Relaxed structures: HfAuAg

In HfAuAg, one Au atom in 8 was replaced by Ni or Ga. All runs used one cell of 24 atoms, in which the atoms and the lattice relaxed.

HfAuAg (P4/nmm), relaxed in PBEsol:
{"group": "P4/nmm", "origin": 2, "cell": {"a": 3.429, "c": 9.275}, "sites": [["Ag", "2c", 0.25, 0.25, 0.4248], ["Au", "2c", 0.25, 0.25, 0.7425], ["Hf", "2c", 0.25, 0.25, 0.1006]]}

HfAuAg (P4/nmm), relaxed in r2SCAN+rVV10:
{"group": "P4/nmm", "origin": 2, "cell": {"a": 3.435, "c": 9.355}, "sites": [["Ag", "2c", 0.25, 0.25, 0.425], ["Au", "2c", 0.25, 0.25, 0.7422], ["Hf", "2c", 0.25, 0.25, 0.1006]]}

HfAuAg (P4/nmm), relaxed in HSE12s:
{"group": "P4/nmm", "origin": 2, "cell": {"a": 3.453, "c": 9.541}, "sites": [["Ag", "2c", 0.25, 0.25, 0.4241], ["Au", "2c", 0.25, 0.25, 0.7419], ["Hf", "2c", 0.25, 0.25, 0.1]]}

HfAuAg (P4/nmm), relaxed in HSE06:
{"group": "P4/nmm", "origin": 2, "cell": {"a": 3.454, "c": 9.498}, "sites": [["Ag", "2c", 0.25, 0.25, 0.4242], ["Au", "2c", 0.25, 0.25, 0.7421], ["Hf", "2c", 0.25, 0.25, 0.1001]]}

Ni substituting for Au in HfAuAg (P4/nmm), 1 in 8, relaxed in r2SCAN:
{"group": "I4mm", "cell": {"a": 6.85, "c": 18.867}, "sites": [["Ag", "2a", 0, 0, 0.2092], ["Ag", "2a", 0, 0, 0.7164], ["Ag", "4b", 0, 0.5, 0.2127], ["Ag", "8c", 0.2381, 0.2381, 0.2894], ["Au", "2a", 0, 0, 0.8707], ["Au", "4b", 0, 0.5, 0.3705], ["Au", "8c", 0.2499, 0.2499, 0.6284], ["Hf", "2a", 0, 0, 0.0472], ["Hf", "2a", 0, 0, 0.5497], ["Hf", "4b", 0, 0.5, 0.0495], ["Hf", "8c", 0.2429, 0.2429, 0.4476], ["Ni", "2a", 0, 0, 0.3797]]}

Ni substituting for Au in HfAuAg (P4/nmm), 1 in 8, relaxed in PBEsol:
{"group": "I4mm", "cell": {"a": 6.807, "c": 18.582}, "sites": [["Ag", "2a", 0, 0, 0.2101], ["Ag", "2a", 0, 0, 0.7158], ["Ag", "4b", 0, 0.5, 0.2127], ["Ag", "8c", 0.2397, 0.2397, 0.2892], ["Au", "2a", 0, 0, 0.8708], ["Au", "4b", 0, 0.5, 0.3704], ["Au", "8c", 0.2496, 0.2496, 0.1287], ["Hf", "2a", 0, 0, 0.047], ["Hf", "2a", 0, 0, 0.5501], ["Hf", "4b", 0, 0.5, 0.0495], ["Hf", "8c", 0.243, 0.243, 0.4476], ["Ni", "2a", 0, 0, 0.3786]]}

Ni substituting for Au in HfAuAg (P4/nmm), 1 in 8, relaxed in r2SCAN+rVV10:
{"group": "I4mm", "cell": {"a": 6.818, "c": 18.751}, "sites": [["Ag", "2a", 0, 0, 0.2098], ["Ag", "2a", 0, 0, 0.7163], ["Ag", "4b", 0, 0.5, 0.2128], ["Ag", "8c", 0.2388, 0.2388, 0.2892], ["Au", "2a", 0, 0, 0.8704], ["Au", "4b", 0, 0.5, 0.3702], ["Au", "8c", 0.25, 0.25, 0.6289], ["Hf", "2a", 0, 0, 0.0472], ["Hf", "2a", 0, 0, 0.5499], ["Hf", "4b", 0, 0.5, 0.0495], ["Hf", "8c", 0.243, 0.243, 0.4475], ["Ni", "2a", 0, 0, 0.3788]]}

Ni substituting for Au in HfAuAg (P4/nmm), 1 in 8, relaxed in HSE12s:
{"group": "I4mm", "cell": {"a": 6.853, "c": 19.152}, "sites": [["Ag", "2a", 0, 0, 0.2084], ["Ag", "2a", 0, 0, 0.7158], ["Ag", "4b", 0, 0.5, 0.2125], ["Ag", "8c", 0.2379, 0.2379, 0.2898], ["Au", "2a", 0, 0, 0.87], ["Au", "4b", 0, 0.5, 0.3699], ["Au", "8c", 0.25, 0.25, 0.1288], ["Hf", "2a", 0, 0, 0.047], ["Hf", "2a", 0, 0, 0.5495], ["Hf", "4b", 0, 0.5, 0.0491], ["Hf", "8c", 0.243, 0.243, 0.4478], ["Ni", "2a", 0, 0, 0.3807]]}

Ni substituting for Au in HfAuAg (P4/nmm), 1 in 8, relaxed in HSE06:
{"group": "I4mm", "cell": {"a": 6.858, "c": 19.047}, "sites": [["Ag", "2a", 0, 0, 0.2088], ["Ag", "2a", 0, 0, 0.7158], ["Ag", "4b", 0, 0.5, 0.2126], ["Ag", "8c", 0.2383, 0.2383, 0.2896], ["Au", "2a", 0, 0, 0.8702], ["Au", "4b", 0, 0.5, 0.37], ["Au", "8c", 0.2499, 0.2499, 0.1288], ["Hf", "2a", 0, 0, 0.0471], ["Hf", "2a", 0, 0, 0.5496], ["Hf", "4b", 0, 0.5, 0.0492], ["Hf", "8c", 0.2429, 0.2429, 0.4478], ["Ni", "2a", 0, 0, 0.3801]]}

Ga substituting for Au in HfAuAg (P4/nmm), 1 in 8, relaxed in r2SCAN:
{"group": "I4mm", "cell": {"a": 6.876, "c": 18.908}, "sites": [["Ag", "2a", 0, 0, 0.2086], ["Ag", "2a", 0, 0, 0.7154], ["Ag", "4b", 0, 0.5, 0.2124], ["Ag", "8c", 0.2432, 0.2432, 0.2892], ["Au", "2a", 0, 0, 0.8689], ["Au", "4b", 0, 0.5, 0.3722], ["Au", "8c", 0.2473, 0.2473, 0.6287], ["Ga", "2a", 0, 0, 0.3655], ["Hf", "2a", 0, 0, 0.0513], ["Hf", "2a", 0, 0, 0.5475], ["Hf", "4b", 0, 0.5, 0.0506], ["Hf", "8c", 0.2471, 0.2471, 0.9503]]}

Ga substituting for Au in HfAuAg (P4/nmm), 1 in 8, relaxed in PBEsol:
{"group": "I4mm", "cell": {"a": 6.829, "c": 18.656}, "sites": [["Ag", "2a", 0, 0, 0.209], ["Ag", "2a", 0, 0, 0.715], ["Ag", "4b", 0, 0.5, 0.2125], ["Ag", "8c", 0.2442, 0.2442, 0.289], ["Au", "2a", 0, 0, 0.8692], ["Au", "4b", 0, 0.5, 0.3718], ["Au", "8c", 0.2478, 0.2478, 0.6291], ["Ga", "2a", 0, 0, 0.3636], ["Hf", "2a", 0, 0, 0.051], ["Hf", "2a", 0, 0, 0.5484], ["Hf", "4b", 0, 0.5, 0.0506], ["Hf", "8c", 0.2478, 0.2478, 0.9504]]}

Ga substituting for Au in HfAuAg (P4/nmm), 1 in 8, relaxed in r2SCAN+rVV10:
{"group": "I4mm", "cell": {"a": 6.843, "c": 18.803}, "sites": [["Ag", "2a", 0, 0, 0.2089], ["Ag", "2a", 0, 0, 0.7153], ["Ag", "4b", 0, 0.5, 0.2125], ["Ag", "8c", 0.2436, 0.2436, 0.289], ["Au", "2a", 0, 0, 0.8687], ["Au", "4b", 0, 0.5, 0.3718], ["Au", "8c", 0.2474, 0.2474, 0.6291], ["Ga", "2a", 0, 0, 0.3649], ["Hf", "2a", 0, 0, 0.0513], ["Hf", "2a", 0, 0, 0.5478], ["Hf", "4b", 0, 0.5, 0.0507], ["Hf", "8c", 0.2474, 0.2474, 0.9502]]}

Ga substituting for Au in HfAuAg (P4/nmm), 1 in 8, relaxed in HSE12s:
{"group": "I4mm", "cell": {"a": 6.873, "c": 19.217}, "sites": [["Ag", "2a", 0, 0, 0.2084], ["Ag", "2a", 0, 0, 0.7152], ["Ag", "4b", 0, 0.5, 0.212], ["Ag", "8c", 0.2439, 0.2439, 0.2896], ["Au", "2a", 0, 0, 0.8686], ["Au", "4b", 0, 0.5, 0.372], ["Au", "8c", 0.2474, 0.2474, 0.629], ["Ga", "2a", 0, 0, 0.3642], ["Hf", "2a", 0, 0, 0.051], ["Hf", "2a", 0, 0, 0.5477], ["Hf", "4b", 0, 0.5, 0.0502], ["Hf", "8c", 0.2471, 0.2471, 0.9505]]}

Ga substituting for Au in HfAuAg (P4/nmm), 1 in 8, relaxed in HSE06:
{"group": "I4mm", "cell": {"a": 6.872, "c": 19.136}, "sites": [["Ag", "2a", 0, 0, 0.2083], ["Ag", "2a", 0, 0, 0.7153], ["Ag", "4b", 0, 0.5, 0.2121], ["Ag", "8c", 0.2437, 0.2437, 0.2896], ["Au", "2a", 0, 0, 0.8687], ["Au", "4b", 0, 0.5, 0.372], ["Au", "8c", 0.2474, 0.2474, 0.6289], ["Ga", "2a", 0, 0, 0.3639], ["Hf", "2a", 0, 0, 0.051], ["Hf", "2a", 0, 0, 0.5477], ["Hf", "4b", 0, 0.5, 0.0502], ["Hf", "8c", 0.2471, 0.2471, 0.9505]]}
